Relaxed structures: NiCu3

In NiCu3, every Ni atom was replaced by Co or Ir. Each began in the structure of NiCu3, and the atoms and the lattice relaxed within its symmetry.

NiCu3 (Cmmm), unstable to distortion according to a learned potential, relaxed in PBEsol (VASP):
{"group": "Cmmm", "cell": {"a": 2.642, "b": 4.098, "c": 8.209}, "sites": [["Cu", "2d", 0, 0, 0.5], ["Cu", "4l", 0, 0.5, 0.2468], ["Ni", "2a", 0, 0, 0]]}

CoCu3 (Cmmm), spin-polarized, unstable to distortion according to a learned potential, relaxed in PBEsol (VASP):
{"group": "Cmmm", "cell": {"a": 2.647, "b": 4.071, "c": 8.283}, "sites": [["Co", "2a", 0, 0, 0], ["Cu", "2d", 0, 0, 0.5], ["Cu", "4l", 0, 0.5, 0.2485]]}

IrCu3 (Cmmm), unstable to distortion according to a learned potential, relaxed in PBEsol (VASP):
{"group": "Cmmm", "cell": {"a": 2.662, "b": 4.393, "c": 8.541}, "sites": [["Cu", "2d", 0, 0, 0.5], ["Cu", "4l", 0, 0.5, 0.26], ["Ir", "2a", 0, 0, 0]]}

IrCu3 (Cmmm), held on the lattice of NiCu3, relaxed in PBEsol (VASP):
{"group": "Cmmm", "cell": {"a": 2.642, "b": 4.098, "c": 8.209}, "sites": [["Cu", "2d", 0, 0, 0.5], ["Cu", "4l", 0, 0.5, 0.2631], ["Ir", "2a", 0, 0, 0]]}
